Relaxed structures: InGaNAs

Biaxial strain was applied to InGaNAs in the (11-20) plane. Positive strain is tensile. Indices refer to the conventional cell of the ordered crystal (R3m). The atoms and the rest of the lattice relaxed, so that the only stress is the imposed one.

InGaNAs (R3m), -2% biaxial strain in the (11-20) plane, relaxed in PBEsol (Quantum ESPRESSO):
{"group": "Cm", "cell": {"a": 6.121, "b": 3.716, "c": 6.796, "beta": 107.47}, "sites": [["As", "2a", 0.3953, 0, 0.16], ["Ga", "2a", 0.0104, 0.5, 0.5408], ["In", "2a", 0.4776, 0.5, 0.94], ["N", "2a", 0.3667, 0.5, 0.6092]]}

InGaNAs (R3m), -1% biaxial strain in the (11-20) plane, relaxed in PBEsol (Quantum ESPRESSO):
{"group": "Cm", "cell": {"a": 6.183, "b": 3.67, "c": 6.865, "beta": 107.47}, "sites": [["As", "2a", 0.3914, 0, 0.1603], ["Ga", "2a", 0.0122, 0.5, 0.541], ["In", "2a", 0.4782, 0.5, 0.9388], ["N", "2a", 0.3682, 0.5, 0.6099]]}

InGaNAs (R3m), +1% biaxial strain in the (11-20) plane, relaxed in PBEsol (Quantum ESPRESSO):
{"group": "Cm", "cell": {"a": 6.308, "b": 3.562, "c": 7.004, "beta": 107.47}, "sites": [["As", "2a", 0.1158, 0.5, 0.8387], ["Ga", "2a", 0.4857, 0, 0.4586], ["In", "2a", 0.0199, 0, 0.0637], ["N", "2a", 0.1286, 0, 0.389]]}

InGaNAs (R3m), +2% biaxial strain in the (11-20) plane, relaxed in PBEsol (Quantum ESPRESSO):
{"group": "Cm", "cell": {"a": 6.371, "b": 3.513, "c": 7.073, "beta": 107.47}, "sites": [["As", "2a", 0.3819, 0, 0.1616], ["Ga", "2a", 0.0141, 0.5, 0.5416], ["In", "2a", 0.4818, 0.5, 0.9351], ["N", "2a", 0.3722, 0.5, 0.6117]]}

InGaNAs (R3m), +2% biaxial strain in the (11-20) plane, other dimensions held, relaxed in PBEsol (Quantum ESPRESSO):
{"group": "Cm", "cell": {"a": 6.371, "b": 3.606, "c": 7.073, "beta": 107.47}, "sites": [["As", "2a", 0.3837, 0, 0.1586], ["Ga", "2a", 0.0137, 0.5, 0.5416], ["In", "2a", 0.4804, 0.5, 0.9369], ["N", "2a", 0.3722, 0.5, 0.6129]]}
